Ba5VSn4O15 (Cmmm)

The starting structure is that of Ba5Ti4MoO15 (Cmmm), with Mo replaced by V, and Ti replaced by Sn.

VASP relaxed the atoms and the lattice in PBE+U, with PBE PAW potentials (O, V_pv, Sn_d, Ba_sv_GW), a 520 eV cutoff, Gaussian smearing of 0.05 eV, U = 3.25 eV on V d and 6×4×4 k-points along the computed cell's own vectors. r2SCAN was run once at that geometry, with no U, from the same starting spins. The spins are collinear and spin–orbit coupling is left out, so no moment has an orbital part. An atom's moment is the part within a sphere round it, so the atoms' moments needn't add up to the cell's. In a test, such moments on V to Ni lay typically 0.2 to 0.4 μB from measured ordered moments.

Computing times, on virtual CPUs of a shared server
Method | k-points | Work | Runs | Total CPU time
PBE+U (VASP) | 6×4×4 | 1 cell of 25 atoms, relaxed | 3 | 4.9 h
r2SCAN (VASP) | 6×4×4 | 1 cell of 25 atoms, fixed geometry | 1 | 2.6 h
A total includes any relaxation, mostly from another method's geometry, and further runs for band edges, spin states, other properties or references, whose cells and meshes can differ.

In a metal, r2SCAN tends to overstate moments. The PBE+U formation energy is against the pure elements, each relaxed by the same method but with no U on V. It includes the fitted corrections of Wang et al. (2021) that the Materials Project uses: −0.687 eV for each O and −1.700 eV for each V. In a test on known compounds, such values lay typically 0.05 eV per atom from measured enthalpies, and over 0.18 in one case of ten. It doesn't show whether the crystal is stable against other compounds.

The crystal is orthorhombic (Cmmm). Its 25-atom cell in POSCAR format:
Ba5VSn4O15
1.0
0 0 -4.1471
-5.8585 0 0
-2.9292 14.6467 0
O V Sn Ba
15 1 4 5
Direct
0 0.6007 0.2971
0 0.1941 0.0952
0 0.8059 0.9048
0 0.3993 0.7029
0 0 0.5
0 0.5 0.5
0 0.1022 0.2971
0 0.7108 0.0952
0 0.2892 0.9048
0 0.8978 0.7029
0.5 0.8006 0.3989
0.5 0.4028 0.1944
0.5 0 0
0.5 0.5972 0.8056
0.5 0.1994 0.6011
0 0 0
0 0.5981 0.8039
0 0.1992 0.6016
0 0.8008 0.3984
0 0.4019 0.1961
0.5 0.3004 0.3993
0.5 0.903 0.194
0.5 0.5 0
0.5 0.097 0.806
0.5 0.6996 0.6007

Spin moments in μB, in the same order of atoms:
PBE+U: 0.00 −0.01 −0.01 0.00 0.00 0.00 0.00 −0.01 −0.01 0.00 0.00 0.00 −0.13 0.00 0.00 1.14 0.00 0.00 0.00 0.00 0.00 0.00 0.00 0.00 0.00
r2SCAN: 0.00 0.00 0.00 0.00 0.00 0.00 0.00 0.00 0.00 0.00 0.00 0.00 −0.09 0.00 0.00 1.05 0.00 0.00 0.00 0.00 0.00 0.00 0.00 0.00 0.00

Net spin moment of the 25-atom cell: PBE+U gives 0.98 μB, r2SCAN gives 1.00 μB
Formation energy: PBE+U gives −2.645 eV/atom
Volume: PBE+U gives 14.23 Å³ per atom

In PBE+U the state given has parallel spins, and no gap or one of under 0.1 eV. Its spins started with sizes of 3 μB on V. The crystal was relaxed from a start with parallel spins. No other order was tried, so the true one is left open. The relaxation kept the symmetry of the atoms and their starting spins. Any distortions of under 0.02 Å were then averaged out.